Computed properties of AsGaSc2N4 (Pm)

AsGaSc2N4 was built from InGaAl2N4 (Pm; itself made from GaAl3N4 by substitution) by replacing In by As, then replacing Al by Sc.

Structure relaxed by PBEsol in the program VASP. Also run on that structure: SCAN (VASP). Relaxed separately: the machine-learned potential MACE-MPA-0.

Computing times, on virtual CPUs of a shared server
Method | k-points | One run
PBEsol (VASP) | 8×13×8 | 3.1 min on 4 CPUs
SCAN (VASP) | 8×13×8 | 2.6 min on 12 CPUs
MACE-MPA-0 | n/a | under 1 s on 1 CPU
One run is the wall time to compute the 8-atom cell from scratch, at fixed geometry with those k-points, plus any analysis of its bands, orbitals and charges, which differs between methods.

An atom moved by 0.9 Å as the cell relaxed, so its bonds may not be those that it was built with. The cell's proportions changed by 24% as it relaxed. In PBEsol, the conduction edge lies off the points of symmetry and was only roughly located, which at times puts the electron mass 10% or more off. In PBEsol, the valence edge lies off the points of symmetry and was only roughly located, which at times puts the hole mass 10% or more off.

data_AsGaSc2N4
_symmetry_space_group_name_H-M 'Pm'
_symmetry_Int_Tables_number 6
_cell_length_a 5.33
_cell_length_b 3.166
_cell_length_c 6.224
_cell_angle_alpha 90
_cell_angle_beta 91.59
_cell_angle_gamma 90
loop_
_atom_site_label
_atom_site_fract_x
_atom_site_fract_y
_atom_site_fract_z
N1 0.1769 0 0.2816
N2 0.0941 0.5 0.7779
N3 0.7299 0.5 0.3463
N4 0.5505 0 0.6854
Sc1 0.0158 0.5 0.1278
Sc2 0.9621 0 0.5771
Ga1 0.515 0 0.3629
As1 0.4393 0.5 0.841

As has 3 N at 1.87 to 1.96 Å.

At 0 K, MACE-MPA-0 finds no imaginary vibration in a supercell of 32 atoms.

Band gap (eV): PBEsol gives 1.21, SCAN gives 1.47
Formation energy (eV/atom): PBEsol gives −0.890, MACE-MPA-0 gives −0.828
Volume per atom (Å³): PBEsol gives 13.12, MACE-MPA-0 gives 13.58
Bulk modulus (GPa): MACE-MPA-0 gives 78
Harmonic-mean electron mass (m_e): PBEsol gives 0.466
Harmonic-mean hole mass (m_e): PBEsol gives 1.13

In PBEsol the gap is indirect; the valence edge is mainly N p.